Relaxed structures: CdS

The crystal structure of CdS at 3 GPa was changed from wurtzite to rocksalt, zinc blende or NiAs type. The composition was held, and the atoms and the lattice relaxed at 3 GPa within each structure's symmetry.

CdS (Fm-3m), at 3 GPa, relaxed in PBE (VASP):
{"group": "Fm-3m", "cell": {"a": 5.432}, "sites": [["Cd", "4a", 0, 0, 0], ["S", "4b", 0, 0, 0.5]]}

CdS (F-43m), at 3 GPa, relaxed in PBE (VASP):
{"group": "F-43m", "cell": {"a": 5.835}, "sites": [["Cd", "4a", 0, 0, 0], ["S", "4d", 0.25, 0.25, 0.75]]}

CdS (P63/mmc), at 3 GPa, relaxed in PBE (VASP):
{"group": "P6_3/mmc", "cell": {"a": 3.826, "c": 6.419}, "sites": [["Cd", "2a", 0, 0, 0], ["S", "2c", "1/3", "2/3", 0.25]]}
